Relaxed structures: Ge3Si5

One point defect at a time was put into strained Ge3Si5: Si vacancy (next to 2 Ge and 2 Si); Ge-on-Si antisite (next to 2 Ge and 2 Si); Ge vacancy (site 1 of 2). The perfect cell has 32 atoms. Its lattice was held, and the atoms relaxed.

A neutral Si vacancy (next to 2 Ge and 2 Si) in Ge3Si5 (Pmm2), under +1.5% of biaxial strain in the (001) plane, 32-atom cell, spin-polarized, relaxed in PBEsol (GPAW):
{"group": "Fmm2", "cell": {"a": 15.87, "b": 15.878, "c": 10.913}, "sites": [["Ge", "8d", 0.1147, 0, 0.8901], ["Ge", "8d", 0.1232, 0, 0.3723], ["Ge", "16e", 0.1233, 0.2496, 0.3732], ["Ge", "16e", 0.2487, 0.1236, 0.6253], ["Si", "4a", 0, 0, 0.5041], ["Si", "8b", 0.25, 0.25, 0.4987], ["Si", "8c", 0, 0.1236, 0.6273], ["Si", "8c", 0, 0.1261, 0.1171], ["Si", "8c", 0, 0.2477, 0.5033], ["Si", "8d", 0.2492, 0, 0.9965], ["Si", "16e", 0.1215, 0.1224, 0.7534], ["Si", "16e", 0.1219, 0.1238, 0.2434]]}

A neutral Ge-on-Si antisite (next to 2 Ge and 2 Si) in Ge3Si5 (Pmm2), under +1.5% of biaxial strain in the (001) plane, 32-atom cell, relaxed in PBEsol (GPAW):
{"group": "Fmm2", "cell": {"a": 15.87, "b": 15.878, "c": 10.913}, "sites": [["Ge", "4a", 0, 0, 0.0043], ["Ge", "8d", 0.1236, 0, 0.3749], ["Ge", "8d", 0.1259, 0, 0.8729], ["Ge", "16e", 0.124, 0.2498, 0.8753], ["Ge", "16e", 0.2498, 0.1251, 0.1245], ["Si", "4a", 0, 0, 0.5042], ["Si", "8b", 0.25, 0.25, 0.4987], ["Si", "8c", 0, 0.1247, 0.6252], ["Si", "8c", 0, 0.1271, 0.1272], ["Si", "8c", 0, 0.2494, 0.5043], ["Si", "8d", 0.2494, 0, 0.4986], ["Si", "16e", 0.1232, 0.1253, 0.2491], ["Si", "16e", 0.1233, 0.1252, 0.748]]}

A neutral Ge vacancy (site 1 of 2) in Ge3Si5 (Pmm2), under +1.5% of biaxial strain in the (001) plane, 32-atom cell, relaxed in PBEsol (GPAW):
{"group": "Fmm2", "cell": {"a": 15.87, "b": 15.878, "c": 10.913}, "sites": [["Ge", "4a", 0, 0, 0.25], ["Ge", "8c", 0, 0.249, 0.2499], ["Ge", "16e", 0.123, 0.1228, 0.5085], ["Ge", "16e", 0.1244, 0.1218, 0.9913], ["Si", "8b", 0.25, 0.25, 0.2505], ["Si", "8c", 0, 0.1156, 0.6461], ["Si", "8c", 0, 0.1239, 0.1191], ["Si", "8d", 0.1197, 0, 0.8507], ["Si", "8d", 0.1259, 0, 0.3775], ["Si", "8d", 0.248, 0, 0.2502], ["Si", "16e", 0.1257, 0.2482, 0.3758], ["Si", "16e", 0.2481, 0.1238, 0.1274]]}
